Relaxed structures: HfZrS3Te

Biaxial strain was applied to HfZrS3Te in the (100) plane. Positive strain is tensile. Indices refer to the conventional cell of the ordered crystal (Cm). The atoms and the rest of the lattice relaxed, so that the only stress is the imposed one.

HfZrS3Te (Cm), relaxed in r2SCAN+D3(BJ) (our DFT code):
{"group": "Cm", "cell": {"a": 14.116, "b": 3.734, "c": 6.442, "beta": 117.12}, "sites": [["Hf", "2a", 0.0079, 0, 0.0013], ["S", "2a", 0.1161, 0, 0.4425], ["S", "2a", 0.1174, 0.5, 0.9589], ["S", "2a", 0.3947, 0.5, 0.562], ["Te", "2a", 0.3566, 0, 0.0237], ["Zr", "2a", 0.0074, 0.5, 0.5116]]}

HfZrS3Te (Cm), relaxed in rVV10 (our DFT code):
{"group": "Cm", "cell": {"a": 14.109, "b": 3.764, "c": 6.5, "beta": 117.27}, "sites": [["Hf", "2a", 0.491, 0.5, 0.9842], ["S", "2a", 0.1073, 0, 0.7744], ["S", "2a", 0.3801, 0, 0.7217], ["S", "2a", 0.3822, 0.5, 0.2102], ["Te", "2a", 0.1463, 0.5, 0.3123], ["Zr", "2a", 0.4931, 0, 0.4972]]}

HfZrS3Te (Cm), relaxed in vdW-DF2 (VASP):
{"group": "Cm", "cell": {"a": 14.602, "b": 3.855, "c": 6.643, "beta": 116.85}, "sites": [["Hf", "2a", 0.0091, 0, 0.0167], ["S", "2a", 0.1124, 0, 0.785], ["S", "2a", 0.1142, 0.5, 0.271], ["S", "2a", 0.3985, 0.5, 0.231], ["Te", "2a", 0.3589, 0, 0.6925], ["Zr", "2a", 0.0069, 0.5, 0.5039]]}

HfZrS3Te (Cm), relaxed in HSE06+D3(BJ) (our DFT code):
{"group": "Cm", "cell": {"a": 13.608, "b": 3.688, "c": 6.353, "beta": 117.77}, "sites": [["Hf", "2a", 0.0082, 0, 0.0145], ["S", "2a", 0.122, 0, 0.7934], ["S", "2a", 0.1235, 0.5, 0.2831], ["S", "2a", 0.3884, 0.5, 0.2218], ["Te", "2a", 0.3511, 0, 0.6844], ["Zr", "2a", 0.0068, 0.5, 0.5029]]}

HfZrS3Te (Cm), -1.5% biaxial strain in the (100) plane, relaxed in r2SCAN+D3(BJ) (our DFT code):
{"group": "Cm", "cell": {"a": 14.139, "b": 3.678, "c": 6.346, "beta": 116.57}, "sites": [["Hf", "2a", 0.008, 0, 0.0016], ["S", "2a", 0.1175, 0, 0.4442], ["S", "2a", 0.1187, 0.5, 0.9594], ["S", "2a", 0.3933, 0.5, 0.5611], ["Te", "2a", 0.3555, 0, 0.0228], ["Zr", "2a", 0.007, 0.5, 0.5109]]}

HfZrS3Te (Cm), -1.5% biaxial strain in the (100) plane, relaxed in rVV10 (our DFT code):
{"group": "Cm", "cell": {"a": 14.161, "b": 3.707, "c": 6.403, "beta": 116.72}, "sites": [["Hf", "2a", 0.0091, 0, 0.0155], ["S", "2a", 0.119, 0, 0.7905], ["S", "2a", 0.121, 0.5, 0.28], ["S", "2a", 0.3916, 0.5, 0.2244], ["Te", "2a", 0.3528, 0, 0.6871], ["Zr", "2a", 0.0066, 0.5, 0.5026]]}

HfZrS3Te (Cm), -1.5% biaxial strain in the (100) plane, relaxed in vdW-DF2 (VASP):
{"group": "Cm", "cell": {"a": 14.661, "b": 3.797, "c": 6.543, "beta": 116.35}, "sites": [["Hf", "2a", 0.4909, 0.5, 0.9837], ["S", "2a", 0.1026, 0, 0.7706], ["S", "2a", 0.3848, 0, 0.7271], ["S", "2a", 0.3864, 0.5, 0.2143], ["Te", "2a", 0.1418, 0.5, 0.3083], ["Zr", "2a", 0.4934, 0, 0.496]]}

HfZrS3Te (Cm), -1.5% biaxial strain in the (100) plane, relaxed in HSE06+D3(BJ) (our DFT code):
{"group": "Cm", "cell": {"a": 13.634, "b": 3.631, "c": 6.258, "beta": 117.32}, "sites": [["Hf", "2a", 0.0081, 0, 0.0023], ["S", "2a", 0.1235, 0, 0.4522], ["S", "2a", 0.1248, 0.5, 0.9645], ["S", "2a", 0.387, 0.5, 0.554], ["Te", "2a", 0.35, 0, 0.017], ["Zr", "2a", 0.0065, 0.5, 0.51]]}

HfZrS3Te (Cm), -0.75% biaxial strain in the (100) plane, relaxed in r2SCAN+D3(BJ) (our DFT code):
{"group": "Cm", "cell": {"a": 14.127, "b": 3.706, "c": 6.394, "beta": 116.85}, "sites": [["Hf", "2a", 0.0079, 0, 0.0015], ["S", "2a", 0.1168, 0, 0.4434], ["S", "2a", 0.1181, 0.5, 0.9591], ["S", "2a", 0.3939, 0.5, 0.5615], ["Te", "2a", 0.3561, 0, 0.0233], ["Zr", "2a", 0.0072, 0.5, 0.5112]]}

HfZrS3Te (Cm), -0.75% biaxial strain in the (100) plane, relaxed in rVV10 (our DFT code):
{"group": "Cm", "cell": {"a": 14.135, "b": 3.736, "c": 6.451, "beta": 116.99}, "sites": [["Hf", "2a", 0.0091, 0, 0.0157], ["S", "2a", 0.1184, 0, 0.7901], ["S", "2a", 0.1204, 0.5, 0.2792], ["S", "2a", 0.3921, 0.5, 0.2249], ["Te", "2a", 0.3533, 0, 0.6874], ["Zr", "2a", 0.0067, 0.5, 0.5027]]}

HfZrS3Te (Cm), -0.75% biaxial strain in the (100) plane, relaxed in vdW-DF2 (VASP):
{"group": "Cm", "cell": {"a": 14.632, "b": 3.826, "c": 6.593, "beta": 116.6}, "sites": [["Hf", "2a", 0.0091, 0, 0.0165], ["S", "2a", 0.113, 0, 0.7853], ["S", "2a", 0.1147, 0.5, 0.2719], ["S", "2a", 0.3979, 0.5, 0.2302], ["Te", "2a", 0.3586, 0, 0.6921], ["Zr", "2a", 0.0067, 0.5, 0.504]]}

HfZrS3Te (Cm), -0.75% biaxial strain in the (100) plane, relaxed in HSE06+D3(BJ) (our DFT code):
{"group": "Cm", "cell": {"a": 13.621, "b": 3.659, "c": 6.306, "beta": 117.55}, "sites": [["Hf", "2a", 0.0082, 0, 0.0142], ["S", "2a", 0.1227, 0, 0.7941], ["S", "2a", 0.1241, 0.5, 0.284], ["S", "2a", 0.3877, 0.5, 0.221], ["Te", "2a", 0.3506, 0, 0.6838], ["Zr", "2a", 0.0067, 0.5, 0.5029]]}

HfZrS3Te (Cm), +0.75% biaxial strain in the (100) plane, relaxed in r2SCAN+D3(BJ) (our DFT code):
{"group": "Cm", "cell": {"a": 14.102, "b": 3.762, "c": 6.491, "beta": 117.4}, "sites": [["Hf", "2a", 0.4921, 0.5, 0.9852], ["S", "2a", 0.1047, 0, 0.7719], ["S", "2a", 0.3832, 0, 0.725], ["S", "2a", 0.3847, 0.5, 0.211], ["Te", "2a", 0.1429, 0.5, 0.31], ["Zr", "2a", 0.4925, 0, 0.4969]]}

HfZrS3Te (Cm), +0.75% biaxial strain in the (100) plane, relaxed in rVV10 (our DFT code):
{"group": "Cm", "cell": {"a": 14.083, "b": 3.792, "c": 6.549, "beta": 117.54}, "sites": [["Hf", "2a", 0.009, 0, 0.0161], ["S", "2a", 0.1171, 0, 0.7894], ["S", "2a", 0.1192, 0.5, 0.2773], ["S", "2a", 0.3934, 0.5, 0.2263], ["Te", "2a", 0.3542, 0, 0.688], ["Zr", "2a", 0.0071, 0.5, 0.5029]]}

HfZrS3Te (Cm), +0.75% biaxial strain in the (100) plane, relaxed in vdW-DF2 (VASP):
{"group": "Cm", "cell": {"a": 14.577, "b": 3.884, "c": 6.693, "beta": 117.13}, "sites": [["Hf", "2a", 0.4909, 0.5, 0.9831], ["S", "2a", 0.1009, 0, 0.7683], ["S", "2a", 0.3864, 0, 0.7299], ["S", "2a", 0.3882, 0.5, 0.2153], ["Te", "2a", 0.1407, 0.5, 0.3073], ["Zr", "2a", 0.4929, 0, 0.4961]]}

HfZrS3Te (Cm), +0.75% biaxial strain in the (100) plane, relaxed in HSE06+D3(BJ) (our DFT code):
{"group": "Cm", "cell": {"a": 13.598, "b": 3.714, "c": 6.401, "beta": 118.02}, "sites": [["Hf", "2a", 0.0083, 0, 0.0146], ["S", "2a", 0.1212, 0, 0.7929], ["S", "2a", 0.1228, 0.5, 0.2822], ["S", "2a", 0.3891, 0.5, 0.2227], ["Te", "2a", 0.3516, 0, 0.685], ["Zr", "2a", 0.007, 0.5, 0.5027]]}

HfZrS3Te (Cm), +1.5% biaxial strain in the (100) plane, relaxed in r2SCAN+D3(BJ) (our DFT code):
{"group": "Cm", "cell": {"a": 14.084, "b": 3.79, "c": 6.539, "beta": 117.65}, "sites": [["Hf", "2a", 0.4921, 0.5, 0.985], ["S", "2a", 0.104, 0, 0.771], ["S", "2a", 0.3838, 0, 0.726], ["S", "2a", 0.3854, 0.5, 0.2115], ["Te", "2a", 0.1425, 0.5, 0.3095], ["Zr", "2a", 0.4922, 0, 0.4969]]}

HfZrS3Te (Cm), +1.5% biaxial strain in the (100) plane, relaxed in rVV10 (our DFT code):
{"group": "Cm", "cell": {"a": 14.058, "b": 3.82, "c": 6.597, "beta": 117.8}, "sites": [["Hf", "2a", 0.009, 0, 0.0163], ["S", "2a", 0.1165, 0, 0.789], ["S", "2a", 0.1186, 0.5, 0.2764], ["S", "2a", 0.394, 0.5, 0.2271], ["Te", "2a", 0.3546, 0, 0.6883], ["Zr", "2a", 0.0073, 0.5, 0.503]]}

HfZrS3Te (Cm), +1.5% biaxial strain in the (100) plane, relaxed in vdW-DF2 (VASP):
{"group": "Cm", "cell": {"a": 14.551, "b": 3.913, "c": 6.742, "beta": 117.4}, "sites": [["Hf", "2a", 0.0091, 0, 0.0172], ["S", "2a", 0.1111, 0, 0.7844], ["S", "2a", 0.1131, 0.5, 0.2692], ["S", "2a", 0.3998, 0.5, 0.2324], ["Te", "2a", 0.3596, 0, 0.6929], ["Zr", "2a", 0.0073, 0.5, 0.5039]]}

HfZrS3Te (Cm), +1.5% biaxial strain in the (100) plane, relaxed in HSE06+D3(BJ) (our DFT code):
{"group": "Cm", "cell": {"a": 13.584, "b": 3.742, "c": 6.449, "beta": 118.26}, "sites": [["Hf", "2a", 0.4917, 0.5, 0.9852], ["S", "2a", 0.1101, 0, 0.7764], ["S", "2a", 0.3778, 0, 0.7188], ["S", "2a", 0.3796, 0.5, 0.2077], ["Te", "2a", 0.1479, 0.5, 0.3146], ["Zr", "2a", 0.4928, 0, 0.4974]]}

HfZrS3Te (Cm), +1.5% biaxial strain in the (100) plane, other dimensions held, relaxed in r2SCAN+D3(BJ) (our DFT code):
{"group": "Cm", "cell": {"a": 14.161, "b": 3.79, "c": 6.539, "beta": 117.48}, "sites": [["Hf", "2a", 0.0079, 0, 0.0008], ["S", "2a", 0.1138, 0, 0.4398], ["S", "2a", 0.1155, 0.5, 0.9575], ["S", "2a", 0.3968, 0.5, 0.564], ["Te", "2a", 0.3583, 0, 0.0255], ["Zr", "2a", 0.0077, 0.5, 0.5124]]}

HfZrS3Te (Cm), +1.5% biaxial strain in the (100) plane, other dimensions held, relaxed in rVV10 (our DFT code):
{"group": "Cm", "cell": {"a": 14.154, "b": 3.82, "c": 6.598, "beta": 117.62}, "sites": [["Hf", "2a", 0.0089, 0, 0.0162], ["S", "2a", 0.1156, 0, 0.7882], ["S", "2a", 0.1178, 0.5, 0.2756], ["S", "2a", 0.395, 0.5, 0.228], ["Te", "2a", 0.3554, 0, 0.6889], ["Zr", "2a", 0.0073, 0.5, 0.5031]]}

HfZrS3Te (Cm), +1.5% biaxial strain in the (100) plane, other dimensions held, relaxed in vdW-DF2 (VASP):
{"group": "Cm", "cell": {"a": 14.654, "b": 3.913, "c": 6.742, "beta": 117.25}, "sites": [["Hf", "2a", 0.0091, 0, 0.0171], ["S", "2a", 0.1103, 0, 0.7837], ["S", "2a", 0.1122, 0.5, 0.2686], ["S", "2a", 0.4007, 0.5, 0.233], ["Te", "2a", 0.3605, 0, 0.6936], ["Zr", "2a", 0.0073, 0.5, 0.5039]]}

HfZrS3Te (Cm), +1.5% biaxial strain in the (100) plane, other dimensions held, relaxed in HSE06+D3(BJ) (our DFT code):
{"group": "Cm", "cell": {"a": 13.658, "b": 3.742, "c": 6.449, "beta": 118.12}, "sites": [["Hf", "2a", 0.4919, 0.5, 0.9855], ["S", "2a", 0.1093, 0, 0.7755], ["S", "2a", 0.3786, 0, 0.7194], ["S", "2a", 0.3803, 0.5, 0.2082], ["Te", "2a", 0.1472, 0.5, 0.314], ["Zr", "2a", 0.4927, 0, 0.4974]]}
